Relaxed structures: CdIn2O4

Biaxial strain was applied to CdIn2O4 in the (110) plane. Positive strain is tensile. The atoms and the rest of the lattice relaxed, so that the only stress is the imposed one.

CdIn2O4 (Fd-3m), -2% biaxial strain in the (110) plane, relaxed in r2SCAN (our DFT code):
{"group": "Imma", "cell": {"a": 6.376, "b": 6.641, "c": 9.017}, "sites": [["Cd", "4e", 0, 0.25, 0.3694], ["In", "4a", 0, 0, 0], ["In", "4d", 0.25, 0.25, 0.75], ["O", "8h", 0, 0.0281, 0.761], ["O", "8i", 0.2224, 0.25, 0.9898]]}

CdIn2O4 (Fd-3m), -2% biaxial strain in the (110) plane, relaxed in PBEsol (our DFT code):
{"group": "Imma", "cell": {"a": 6.369, "b": 6.635, "c": 9.007}, "sites": [["Cd", "4e", 0, 0.25, 0.3695], ["In", "4a", 0, 0, 0], ["In", "4d", 0.25, 0.25, 0.75], ["O", "8h", 0, 0.0272, 0.7606], ["O", "8i", 0.2231, 0.25, 0.9901]]}

CdIn2O4 (Fd-3m), -2% biaxial strain in the (110) plane, relaxed in vdW-DF-cx (SIESTA):
{"group": "Imma", "cell": {"a": 6.431, "b": 6.7, "c": 9.095}, "sites": [["Cd", "4e", 0, 0.25, 0.6304], ["In", "4a", 0, 0, 0], ["In", "4c", 0.25, 0.25, 0.25], ["O", "8h", 0, 0.0273, 0.2396], ["O", "8i", 0.2229, 0.25, 0.0097]]}

CdIn2O4 (Fd-3m), -1% biaxial strain in the (110) plane, relaxed in r2SCAN (our DFT code):
{"group": "Imma", "cell": {"a": 6.441, "b": 6.572, "c": 9.109}, "sites": [["Cd", "4e", 0, 0.25, 0.3724], ["In", "4a", 0, 0, 0], ["In", "4d", 0.25, 0.25, 0.75], ["O", "8h", 0, 0.0272, 0.7621], ["O", "8i", 0.2231, 0.25, 0.9883]]}

CdIn2O4 (Fd-3m), -1% biaxial strain in the (110) plane, relaxed in PBEsol (our DFT code):
{"group": "Imma", "cell": {"a": 6.434, "b": 6.566, "c": 9.099}, "sites": [["Cd", "4e", 0, 0.25, 0.3724], ["In", "4a", 0, 0, 0], ["In", "4d", 0.25, 0.25, 0.75], ["O", "8h", 0, 0.0263, 0.7617], ["O", "8i", 0.2238, 0.25, 0.9887]]}

CdIn2O4 (Fd-3m), -1% biaxial strain in the (110) plane, relaxed in vdW-DF-cx (SIESTA):
{"group": "Imma", "cell": {"a": 6.497, "b": 6.63, "c": 9.188}, "sites": [["Cd", "4e", 0, 0.25, 0.3724], ["In", "4a", 0, 0, 0], ["In", "4d", 0.25, 0.25, 0.75], ["O", "8h", 0, 0.0264, 0.7616], ["O", "8i", 0.2238, 0.25, 0.9888]]}

CdIn2O4 (Fd-3m), +1% biaxial strain in the (110) plane, relaxed in r2SCAN (our DFT code):
{"group": "Imma", "cell": {"a": 6.443, "b": 6.571, "c": 9.293}, "sites": [["Cd", "4e", 0, 0.25, 0.3727], ["In", "4a", 0, 0, 0], ["In", "4d", 0.25, 0.25, 0.75], ["O", "8h", 0, 0.0257, 0.7645], ["O", "8i", 0.2246, 0.25, 0.986]]}

CdIn2O4 (Fd-3m), +1% biaxial strain in the (110) plane, relaxed in PBEsol (our DFT code):
{"group": "Imma", "cell": {"a": 6.436, "b": 6.564, "c": 9.283}, "sites": [["Cd", "4e", 0, 0.25, 0.3728], ["In", "4a", 0, 0, 0], ["In", "4d", 0.25, 0.25, 0.75], ["O", "8h", 0, 0.0248, 0.7641], ["O", "8i", 0.2254, 0.25, 0.9863]]}

CdIn2O4 (Fd-3m), +1% biaxial strain in the (110) plane, relaxed in vdW-DF-cx (SIESTA):
{"group": "Imma", "cell": {"a": 6.498, "b": 6.628, "c": 9.374}, "sites": [["Cd", "4e", 0, 0.25, 0.3726], ["In", "4a", 0, 0, 0], ["In", "4d", 0.25, 0.25, 0.75], ["O", "8h", 0, 0.0247, 0.7641], ["O", "8i", 0.2255, 0.25, 0.9863]]}

CdIn2O4 (Fd-3m), +2% biaxial strain in the (110) plane, relaxed in r2SCAN (our DFT code):
{"group": "Imma", "cell": {"a": 6.383, "b": 6.636, "c": 9.385}, "sites": [["Cd", "4e", 0, 0.25, 0.3707], ["In", "4a", 0, 0, 0], ["In", "4d", 0.25, 0.25, 0.75], ["O", "8h", 0, 0.0252, 0.7657], ["O", "8i", 0.2254, 0.25, 0.9852]]}

CdIn2O4 (Fd-3m), +2% biaxial strain in the (110) plane, relaxed in PBEsol (our DFT code):
{"group": "Imma", "cell": {"a": 6.376, "b": 6.629, "c": 9.375}, "sites": [["Cd", "4e", 0, 0.25, 0.3709], ["In", "4a", 0, 0, 0], ["In", "4d", 0.25, 0.25, 0.75], ["O", "8h", 0, 0.0243, 0.7653], ["O", "8i", 0.2261, 0.25, 0.9855]]}

CdIn2O4 (Fd-3m), +2% biaxial strain in the (110) plane, relaxed in vdW-DF-cx (SIESTA):
{"group": "Imma", "cell": {"a": 6.44, "b": 6.694, "c": 9.467}, "sites": [["Cd", "4e", 0, 0.25, 0.3709], ["In", "4a", 0, 0, 0], ["In", "4d", 0.25, 0.25, 0.75], ["O", "8h", 0, 0.0241, 0.7653], ["O", "8i", 0.2262, 0.25, 0.9853]]}

CdIn2O4 (Fd-3m), +2% biaxial strain in the (110) plane, other dimensions held, relaxed in r2SCAN (our DFT code):
{"group": "Imma", "cell": {"a": 6.506, "b": 6.636, "c": 9.385}, "sites": [["Cd", "4e", 0, 0.25, 0.3729], ["In", "4a", 0, 0, 0], ["In", "4d", 0.25, 0.25, 0.75], ["O", "8h", 0, 0.0267, 0.7648], ["O", "8i", 0.2237, 0.25, 0.9857]]}

CdIn2O4 (Fd-3m), +2% biaxial strain in the (110) plane, other dimensions held, relaxed in PBEsol (our DFT code):
{"group": "Imma", "cell": {"a": 6.499, "b": 6.629, "c": 9.375}, "sites": [["Cd", "4e", 0, 0.25, 0.373], ["In", "4a", 0, 0, 0], ["In", "4d", 0.25, 0.25, 0.75], ["O", "8h", 0, 0.0259, 0.7644], ["O", "8i", 0.2244, 0.25, 0.986]]}

CdIn2O4 (Fd-3m), +2% biaxial strain in the (110) plane, other dimensions held, relaxed in vdW-DF-cx (SIESTA):
{"group": "Imma", "cell": {"a": 6.563, "b": 6.694, "c": 9.467}, "sites": [["Cd", "4e", 0, 0.25, 0.373], ["In", "4a", 0, 0, 0], ["In", "4d", 0.25, 0.25, 0.75], ["O", "8h", 0, 0.0257, 0.7644], ["O", "8i", 0.2245, 0.25, 0.986]]}
